Relaxed structures: MoVTe4

In MoVTe4, every V atom was replaced by Ti or Sn. Each began in the structure of MoVTe4, and the atoms and the lattice relaxed within its symmetry.

MoSnTe4 (P-6m2), unstable to distortion according to a learned potential, relaxed in rev-vdW-DF2 (VASP):
{"group": "P-6m2", "cell": {"a": 3.619, "c": 14.851}, "sites": [["Mo", "1e", "2/3", "1/3", 0], ["Sn", "1b", 0, 0, 0.5], ["Te", "2g", 0, 0, 0.1201], ["Te", "2i", "2/3", "1/3", 0.348]]}

MoSnTe4 (P-6m2), held on the lattice of MoVTe4, relaxed in rev-vdW-DF2 (VASP):
{"group": "P-6m2", "cell": {"a": 3.559, "c": 13.774}, "sites": [["Mo", "1e", "2/3", "1/3", 0], ["Sn", "1b", 0, 0, 0.5], ["Te", "2g", 0, 0, 0.1289], ["Te", "2i", "2/3", "1/3", 0.3397]]}
